Relaxed structures: In2GeS

Hydrostatic pressure was applied to In2GeS. The atoms and the lattice relaxed at each pressure.

In2GeS (Pmn21), relaxed in LDA (GPAW):
{"group": "Pmn2_1", "cell": {"a": 4.337, "b": 8.438, "c": 5.797}, "sites": [["Ge", "2a", 0, 0.3821, 0.9823], ["In", "2a", 0, 0.1456, 0.2587], ["In", "2a", 0, 0.6287, 0.2498], ["S", "2a", 0, 0.8921, 0.0092]]}

In2GeS (Pmn21), at 1.5 GPa, relaxed in r2SCAN (VASP):
{"group": "Pmn2_1", "cell": {"a": 4.382, "b": 8.524, "c": 5.81}, "sites": [["Ge", "2a", 0, 0.3807, 0.9816], ["In", "2a", 0, 0.1459, 0.2581], ["In", "2a", 0, 0.6267, 0.2516], ["S", "2a", 0, 0.8931, 0.0087]]}

In2GeS (Pmn21), at 1.5 GPa, relaxed in PBEsol (VASP):
{"group": "Pmn2_1", "cell": {"a": 4.362, "b": 8.457, "c": 5.783}, "sites": [["Ge", "2a", 0, 0.3848, 0.9807], ["In", "2a", 0, 0.1496, 0.2624], ["In", "2a", 0, 0.6329, 0.2482], ["S", "2a", 0, 0.8962, 0.0088]]}

In2GeS (Pmn21), at 3 GPa, relaxed in r2SCAN (VASP):
{"group": "Pmn2_1", "cell": {"a": 4.36, "b": 8.451, "c": 5.734}, "sites": [["Ge", "2a", 0, 0.3821, 0.9798], ["In", "2a", 0, 0.1488, 0.2616], ["In", "2a", 0, 0.6293, 0.2499], ["S", "2a", 0, 0.8959, 0.0088]]}

In2GeS (Pmn21), at 3 GPa, relaxed in PBEsol (VASP):
{"group": "Pmn2_1", "cell": {"a": 4.341, "b": 8.372, "c": 5.692}, "sites": [["Ge", "2a", 0, 0.3884, 0.9784], ["In", "2a", 0, 0.155, 0.2672], ["In", "2a", 0, 0.6383, 0.2468], ["S", "2a", 0, 0.9016, 0.0076]]}

In2GeS (Pmn21), at 6 GPa, relaxed in r2SCAN (VASP):
{"group": "Pmn2_1", "cell": {"a": 5.483, "b": 8.372, "c": 3.615}, "sites": [["Ge", "2a", 0, 0.3633, 0.8752], ["In", "2a", 0, 0.1217, 0.3754], ["In", "2a", 0, 0.6247, 0.3742], ["S", "2a", 0, 0.8939, 0.8752]]}

In2GeS (Pmn21), at 6 GPa, relaxed in PBEsol (VASP):
{"group": "Pmn2_1", "cell": {"a": 5.463, "b": 8.379, "c": 3.541}, "sites": [["Ge", "2a", 0, 0.3721, 0.8749], ["In", "2a", 0, 0.1247, 0.3751], ["In", "2a", 0, 0.6336, 0.375], ["S", "2a", 0, 0.892, 0.8751]]}

In2GeS (Pmn21), at 6 GPa, relaxed in LDA (GPAW):
{"group": "Pmn2_1", "cell": {"a": 5.41, "b": 8.285, "c": 3.518}, "sites": [["Ge", "2a", 0, 0.3714, 0.8748], ["In", "2a", 0, 0.1242, 0.3752], ["In", "2a", 0, 0.6325, 0.3746], ["S", "2a", 0, 0.891, 0.8754]]}

In2GeS (Pmn21), at 6 GPa, relaxed in r2SCAN-L (VASP):
{"group": "Pmn2_1", "cell": {"a": 5.497, "b": 8.427, "c": 3.628}, "sites": [["Ge", "2a", 0, 0.3607, 0.8749], ["In", "2a", 0, 0.1196, 0.3749], ["In", "2a", 0, 0.6228, 0.3751], ["S", "2a", 0, 0.8942, 0.8751]]}
